Relaxed structures: MgHf2O5

Films of MgHf2O5 with (001) faces were cut to different thicknesses. Each has the bulk's composition, and bare surfaces. Indices refer to the conventional cell of the ordered crystal (Cmcm). The in-plane lattice was held at the bulk's, and all atoms relaxed.

The (001) surface of MgHf2O5 (Cmcm), 5.2 Å film, relaxed in PBEsol (VASP):
8
Lattice="3.9353 0 0 -1.9676 5.1279 0 0 0 16.8003" pbc="T T F"
O 0 3.327 6.247
Hf 1.968 3.74 6.617
O 0 0.412 6.972
Mg 0 1.709 8.4
O 1.968 2.777 8.4
O 0 0.412 9.829
Hf 1.968 3.74 10.184
O 0 3.327 10.553

The (001) surface of MgHf2O5 (Cmcm), 10.4 Å film, relaxed in PBEsol (VASP):
16
Lattice="3.9353 0 0 -1.9676 5.1279 0 0 0 21.9796" pbc="T T F"
O 0 3.157 6.343
Hf 1.968 3.631 6.654
O 0 0.302 7.003
Mg 0 1.764 8.266
O 1.968 2.713 8.414
O 0 0.499 9.822
O 0 3.147 10.305
Hf 1.968 3.714 10.317
Hf 0 1.414 11.663
O 1.968 1.98 11.675
O 1.968 4.629 12.158
O 0 2.415 13.566
Mg 1.968 3.364 13.713
O 1.968 4.826 14.976
Hf 0 1.497 15.325
O 1.968 1.971 15.636

The (001) surface of MgHf2O5 (Cmcm), 15.5 Å film, relaxed in PBEsol (VASP):
24
Lattice="3.9353 0 0 -1.9676 5.1279 0 0 0 27.1588" pbc="T T F"
O 0 3.201 6.338
Hf 1.968 3.674 6.651
O 0 0.345 7.002
Mg 0 1.804 8.269
O 1.968 2.755 8.411
O 0 0.541 9.82
O 0 3.19 10.311
Hf 1.968 3.763 10.307
Hf 0 1.454 11.683
O 1.968 2.03 11.685
O 1.968 4.666 12.163
O 0 2.368 13.579
Mg 1.968 3.255 13.579
O 1.968 4.666 14.996
Hf 0 1.454 15.476
O 1.968 2.03 15.474
O 0 3.19 16.848
Hf 1.968 3.763 16.852
O 0 0.541 17.339
O 1.968 2.755 18.747
Mg 0 1.804 18.89
O 0 0.345 20.157
Hf 1.968 3.674 20.508
O 0 3.201 20.821
